Crystal record: Ag2In2S3O (Pm)

This crystal was built from AgInO2 (R-3m) by replacing 75% of the O by S in an ordered pattern.

Method
Structure relaxed by PBEsol in our DFT code. Also run on that structure: G0W0@HSE06 (VASP). Relaxed separately: the machine-learned potential SevenNet-l3i5.

Computing times, on virtual CPUs of a shared Intel Xeon server
Method | k-points | One run
PBEsol (our DFT code) | 8×5×4 | 3.8 min on 1 CPU
r2SCAN (our DFT code) | 8×5×4 | 2.5 min on 1 CPU
G0W0@HSE06 (VASP) | 3×2×2 | not given
evGW0@PBEsol (VASP) | 3×2×2 | not given
SevenNet-l3i5 | n/a | under 1 s on 1 CPU
One run is the wall time to compute the 8-atom cell from scratch, at fixed geometry with those k-points, plus any analysis of its bands, orbitals and charges, which differs between methods.

An atom moved by 1.2 Å as the cell relaxed, so its bonds may not be those that it was built with. The cell's proportions changed by 24% as it relaxed. The G0W0@HSE06 gap is rough, as its basis and k-mesh aren't fully converged. The formation energy's elemental references include the S8 molecule.

Properties
Property | Method and value
Band gap (eV) | PBEsol gives 0.55, G0W0@HSE06 gives 1.80
Formation energy (eV/atom) | PBEsol gives −0.534, SevenNet-l3i5 gives −0.516
Volume per atom (Å³) | PBEsol gives 19.97, SevenNet-l3i5 gives 20.94
Bulk modulus (GPa) | PBEsol gives 51, SevenNet-l3i5 gives 35
Harmonic-mean electron mass (m_e) | PBEsol gives 0.167
Harmonic-mean hole mass (m_e) | PBEsol gives 0.80

In PBEsol the gap is indirect; the valence edge is mainly S p. The self-consistent evGW0@PBEsol in the program VASP gives a band gap of 1.35 eV.

Stability
At 0 K, PBEsol finds no imaginary vibration at the zone centre.

Structure
The crystal is monoclinic (Pm). Its primitive cell in fractional coordinates:
a, b, c = 3.672, 6.42, 6.812 Å; α, β, γ = 84.26°, 90°, 90°
S 0.5 0.3327 0.2951
S 0 0.8324 0.2808
S 0.5 0.6247 0.7158
O 0 0.114 0.655
Ag 0 0.0024 0.9578
Ag 0.5 0.6648 0.0621
In 0 0.4444 0.5219
In 0.5 0.9845 0.5114